Relaxed structures: MnV

In MnV, one V atom in 16 was replaced by Ag or In. All runs used one cell of 32 atoms, in which the atoms and the lattice relaxed.

Ag substituting for V in MnV (Pm-3m), 1 in 16, relaxed in PBEsol (Quantum ESPRESSO):
{"group": "Fm-3m", "cell": {"a": 11.389}, "sites": [["Ag", "4a", 0, 0, 0], ["Mn", "32f", 0.1238, 0.1238, 0.3762], ["Mn", "32f", 0.1303, 0.1303, 0.1303], ["V", "4b", 0, 0, 0.5], ["V", "8c", 0.25, 0.25, 0.25], ["V", "24d", 0, 0.25, 0.25], ["V", "24e", 0, 0, 0.2473]]}

In substituting for V in MnV (Pm-3m), 1 in 16, relaxed in PBEsol (Quantum ESPRESSO):
{"group": "Fm-3m", "cell": {"a": 11.413}, "sites": [["In", "4a", 0, 0, 0], ["Mn", "32f", 0.1238, 0.1238, 0.3762], ["Mn", "32f", 0.1301, 0.1301, 0.1301], ["V", "4b", 0, 0, 0.5], ["V", "8c", 0.25, 0.25, 0.25], ["V", "24d", 0, 0.25, 0.25], ["V", "24e", 0, 0, 0.2506]]}
